Computed properties of Mg2TiSn (P4/mmm)

The starting structure is a calculated one from the Alexandria database (agm001213498).

How was it computed?
The geometry is from r2SCAN (our DFT code, 500 eV cutoff) under symmetry constraints. Values from the hybrid HSE06 (our DFT code) follow a separate relaxation.

Computing times, on virtual CPUs of a shared AMD EPYC server
Method | k-points | One run
r2SCAN (our DFT code) | 9×9×9 | 25 s on 1 CPU
r2SCAN+SOC (VASP) | 9×9×9 | not given
rSCAN (VASP) | 9×9×9 | not given
HSE06 (our DFT code) | 7×7×7 | 37 s on 2 CPUs
PBEsol+DMFT (w2dynamics) | 12×12×12 | not given
One run is the wall time to compute the 4-atom cell from scratch, at fixed geometry with those k-points, plus any analysis of its bands, orbitals and charges, which differs between methods. DMFT's k-points and times are for primitive cells, which can have fewer atoms, and one run covers its bands and all the iterations of its loop.

The plasma energy is the unscreened one, from the bands' slopes on the Fermi surface, which was sampled on a fine grid of its own, and not on the k-mesh. It is not the plasmon's energy, which is shifted by transitions between bands. Among metals that have been measured, Drude fits to optical data mostly come within 10% of such values for simple and noble metals. They are up to about 40% lower for transition metals and their compounds, and lower still for strongly correlated ones. The mean over directions is a root mean square. The resistivity is only the part that phonons cause in a perfect, ordered crystal, by the Boltzmann equation with harmonic phonons and no thermal expansion. In tests, half of 74 compounds measured 1.1 to 2 times r2SCAN's value, or 1.2 to 2.1 times PBEsol's, in part from their defects. A quarter measured more, carbides often several times as much, and a few about a third less than was computed. The mean over directions is the inverse of the mean conductivity, and is near a polycrystal's value. HSE06 tends to make a metal's bands too wide and its moments too large, so a GGA is often nearer to measurement.

What does the calculation predict?
Property | Method and value
Formation energy (eV/atom) | r2SCAN gives −0.162, HSE06 gives −0.143
Volume per atom (Å³) | r2SCAN gives 19.74, HSE06 gives 19.63
Resistivity from phonons at 300 K (mean over directions), in μΩ cm | r2SCAN gives 17.7
Drude plasma energy (mean over directions), in eV | r2SCAN gives 3.90

It has no band gap in r2SCAN, and the states at the Fermi level are mainly Ti d. It has none in HSE06 either. Dynamical mean-field theory (PBEsol+DMFT in w2dynamics; U = 3.7 eV and J = 0.57 eV on Ti d) describes the paramagnet at 600 K. Such results depend on U and J. The paramagnet is a Fermi liquid. It has a mass enhancement of 1.6 and no large unscreened d moment.

What is known of its stability?
At 0 K, r2SCAN finds no imaginary vibration in a supercell of 108 atoms.

Where are the atoms?
The crystal is tetragonal (P4/mmm). Its primitive cell in fractional coordinates:
a, b, c = 4.23, 4.23, 4.411 Å; α, β, γ = 90°, 90°, 90°
Mg 0 0.5 0.5
Mg 0.5 0 0.5
Ti 0 0 0
Sn 0.5 0.5 0